Relaxed structures: KV3Sb5

One point defect at a time was put into KV3Sb5: V vacancy; Sb vacancy (6-fold site); Sb vacancy (3-fold site). The perfect cell has 27 atoms. Its lattice was held, and the atoms relaxed.

KV3Sb5 (P6/mmm), relaxed in PBEsol:
{"group": "P6/mmm", "cell": {"a": 5.406, "c": 8.993}, "sites": [["K", "1a", 0, 0, 0], ["Sb", "1b", 0, 0, 0.5], ["Sb", "4h", "1/3", "2/3", 0.2487], ["V", "3g", 0, 0.5, 0.5]]}

A neutral V vacancy in KV3Sb5 (P6/mmm), 27-atom cell, relaxed in r2SCAN:
{"group": "Cmmm", "cell": {"a": 9.443, "b": 16.356, "c": 9.21}, "sites": [["K", "2a", 0, 0, 0], ["K", "4i", 0, 0.3431, 0], ["Sb", "2d", 0, 0, 0.5], ["Sb", "4j", 0, 0.3366, 0.5], ["Sb", "8o", 0.1625, 0.5, 0.2593], ["Sb", "16r", 0.1661, 0.1658, 0.2527], ["V", "4f", 0.25, 0.25, 0.5], ["V", "4j", 0, 0.1666, 0.5], ["V", "8q", 0.2456, 0.0849, 0.5]]}

A neutral V vacancy in KV3Sb5 (P6/mmm), 27-atom cell, relaxed in PBEsol:
{"group": "Cmmm", "cell": {"a": 9.363, "b": 16.218, "c": 8.993}, "sites": [["K", "2a", 0, 0, 0], ["K", "4i", 0, 0.3418, 0], ["Sb", "2d", 0, 0, 0.5], ["Sb", "4j", 0, 0.3372, 0.5], ["Sb", "8o", 0.1625, 0.5, 0.2552], ["Sb", "16r", 0.1662, 0.1659, 0.2479], ["V", "4f", 0.25, 0.25, 0.5], ["V", "4j", 0, 0.1668, 0.5], ["V", "8q", 0.2458, 0.0847, 0.5]]}

A neutral Sb vacancy (6-fold site) in KV3Sb5 (P6/mmm), 27-atom cell, relaxed in r2SCAN:
{"group": "P6/mmm", "cell": {"a": 9.443, "c": 9.21}, "sites": [["K", "1a", 0, 0, 0], ["K", "2c", "1/3", "2/3", 0], ["Sb", "2d", "1/3", "2/3", 0.5], ["Sb", "12n", 0, 0.3246, 0.2562], ["V", "3g", 0, 0.5, 0.5], ["V", "6m", 0.1691, 0.3383, 0.5]]}

A neutral Sb vacancy (6-fold site) in KV3Sb5 (P6/mmm), 27-atom cell, relaxed in PBEsol:
{"group": "P6/mmm", "cell": {"a": 9.363, "c": 8.993}, "sites": [["K", "1a", 0, 0, 0], ["K", "2c", "1/3", "2/3", 0], ["Sb", "2d", "1/3", "2/3", 0.5], ["Sb", "12n", 0, 0.327, 0.2507], ["V", "3g", 0, 0.5, 0.5], ["V", "6m", 0.1682, 0.3365, 0.5]]}

A neutral Sb vacancy (3-fold site) in KV3Sb5 (P6/mmm), 27-atom cell, relaxed in r2SCAN:
{"group": "P31m", "cell": {"a": 9.443, "c": 9.21}, "sites": [["K", "3c", 0, 0.6685, 0.9871], ["Sb", "1a", 0, 0, 0.2478], ["Sb", "2b", "1/3", "2/3", 0.2516], ["Sb", "2b", "1/3", "2/3", 0.754], ["Sb", "3c", 0, 0.3151, 0.7383], ["Sb", "3c", 0, 0.3358, 0.2607], ["Sb", "3c", 0, 0.6709, 0.5106], ["V", "3c", 0, 0.158, 0.4963], ["V", "6d", 0.177, 0.512, 0.5019]]}

A neutral Sb vacancy (3-fold site) in KV3Sb5 (P6/mmm), 27-atom cell, relaxed in PBEsol:
{"group": "P31m", "cell": {"a": 9.363, "c": 8.993}, "sites": [["K", "3c", 0, 0.6736, 0.9858], ["Sb", "1a", 0, 0, 0.2445], ["Sb", "2b", "1/3", "2/3", 0.2459], ["Sb", "2b", "1/3", "2/3", 0.7591], ["Sb", "3c", 0, 0.3179, 0.7435], ["Sb", "3c", 0, 0.3345, 0.2567], ["Sb", "3c", 0, 0.6702, 0.5108], ["V", "3c", 0, 0.1576, 0.4983], ["V", "6d", 0.1768, 0.5117, 0.5016]]}
